Ca3La4O9 (R32)

This crystal was modelled from Ba3Lu4O9 (R32) by replacing Lu by La, then replacing Ba by Ca.

How was it computed?
We optimised the atoms and lattice with plane-wave r2SCAN in our DFT code, keeping the symmetry. We then ran the hybrid HSE06 (VASP) on the result. For comparison we relaxed it with PBEsol (our DFT code).

Computing times, on virtual CPUs of a shared AMD EPYC server
Method | k-points | One run
r2SCAN (our DFT code) | 5×5×5 | 2.2 min on 1 CPU
PBEsol (our DFT code) | 5×5×5 | 55 s on 1 CPU
MN12-L (VASP) | 5×5×5 | not given
r2SCAN+D4 (our DFT code) | 5×5×5 | 1.8 min on 2 CPUs
r2SCAN0 (our DFT code) | 3×3×3 | 88 s on 2 CPUs
HSE06 (VASP) | 3×3×3 | not given
One run is the wall time to compute the 16-atom cell from scratch, at fixed geometry with those k-points, plus any analysis of its bands, orbitals and charges, which differs between methods.

A machine-learned potential finds that this structure, once disturbed, distorts and gains at least 29 meV per atom.

Where are the atoms?
The crystal is trigonal (R32). Its primitive cell in POSCAR format:
Ca3La4O9
1.0
6.0493 0 0
-3.0247 -5.2389 0
0 3.4926 -8.8601
O Ca La
9 3 4
Direct
0.6343 0 0
0.3657 0.3657 0
0 0.6343 0
0.2143 0.7558 0.671
0.5415 0.4567 0.671
0.9152 0.1295 0.671
0.7857 0.8705 0.329
0.4585 0.2442 0.329
0.0848 0.5433 0.329
0 0 0
0.5899 0.1798 0.7697
0.4101 0.8202 0.2303
0.8499 0.6998 0.5498
0.1501 0.3002 0.4502
0.7187 0.4374 0.1561
0.2813 0.5626 0.8439

La has 6 O at 2.30 to 2.72 Å.

What does the calculation predict?
Property | r2SCAN | HSE06 | PBEsol
Band gap (eV) | 3.79 | 4.83 | 3.20
Formation energy (eV/atom) | −3.317 | n/a | −3.122
Volume per atom (Å³) | 17.55 | n/a | 17.16
Harmonic-mean electron mass (m_e) | 0.549 | n/a | 0.518
Mean electronic permittivity | 3.83 | n/a | 4.19
Highest TO phonon at Γ (cm⁻¹) | 594 | n/a | 588

In r2SCAN the gap is direct; the valence edge is mainly O p; the conduction edge is mainly La s and Ca s.

What is known of its stability?
At 0 K, r2SCAN finds it unstable, with imaginary vibration at the zone centre (down to 82i cm⁻¹).